Relaxed structures: InAl3As4

In InAl3As4, every In atom was replaced by Ga or Sb. Each began in the structure of InAl3As4, and the atoms and the lattice relaxed within its symmetry.

GaAl3As4 (P-43m), relaxed in PBEsol (GPAW):
{"group": "P-43m", "cell": {"a": 5.687}, "sites": [["Al", "3d", 0, 0, 0.5], ["As", "4e", 0.2493, 0.2493, 0.7507], ["Ga", "1b", 0.5, 0.5, 0.5]]}

GaAl3As4 (P-43m), relaxed in LDA (VASP):
{"group": "P-43m", "cell": {"a": 5.638}, "sites": [["Al", "3d", 0, 0, 0.5], ["As", "4e", 0.2502, 0.2502, 0.7498], ["Ga", "1b", 0.5, 0.5, 0.5]]}

GaAl3As4 (P-43m), held on the lattice of InAl3As4, relaxed in PBEsol (GPAW):
{"group": "P-43m", "cell": {"a": 5.777}, "sites": [["Al", "3d", 0, 0, 0.5], ["As", "4e", 0.2493, 0.2493, 0.7507], ["Ga", "1b", 0.5, 0.5, 0.5]]}
